Crystal record: Mg2Hg2STe3 (R3m)

Mg2Hg2STe3 was modelled from Cd2Hg2STe3 (R3m; itself made from CdTe by substitution) by replacing Cd by Mg.

The geometry is from r2SCAN (VASP, 500 eV cutoff) under symmetry constraints. Values from PBEsol (VASP) and the machine-learned potential SevenNet-l3i5 follow a separate relaxation.

Computing times, on virtual CPUs of a shared Intel Xeon server
Method | k-points | One run
r2SCAN (VASP) | 9×9×9 | 3.6 min on 16 CPUs
PBEsol (VASP) | 9×9×9 | 3.2 min on 2 CPUs
HSE06 (VASP) | 5×5×5 | 23 min on 16 CPUs
SevenNet-l3i5 | n/a | under 1 s on 1 CPU
One run is the wall time to compute the 8-atom cell from scratch, at fixed geometry with those k-points, plus any analysis of its bands, orbitals and charges, which differs between methods.

The formation energy's elemental references include the S8 molecule.

The crystal is trigonal (R3m). Its primitive cell in fractional coordinates:
a, b, c = 4.511, 4.511, 14.756 Å; α, β, γ = 98.79°, 90°, 120°
S 0.0617 0.1234 0.185
Mg 0.0059 0.0119 0.0178
Mg 0.4973 0.9946 0.4919
Te 0.8092 0.6185 0.4277
Te 0.5614 0.1228 0.6842
Te 0.3175 0.6349 0.9524
Hg 0.7441 0.4883 0.2324
Hg 0.2529 0.5058 0.7586

Formation energy (eV/atom): r2SCAN gives −0.630, PBEsol gives −0.492, SevenNet-l3i5 gives −0.525
Volume per atom (Å³): r2SCAN gives 31.99, PBEsol gives 31.41, SevenNet-l3i5 gives 33.09
Bulk modulus (GPa): SevenNet-l3i5 gives 34

It has no band gap in r2SCAN.

At 0 K, SevenNet-l3i5 finds no imaginary vibration in a supercell of 32 atoms.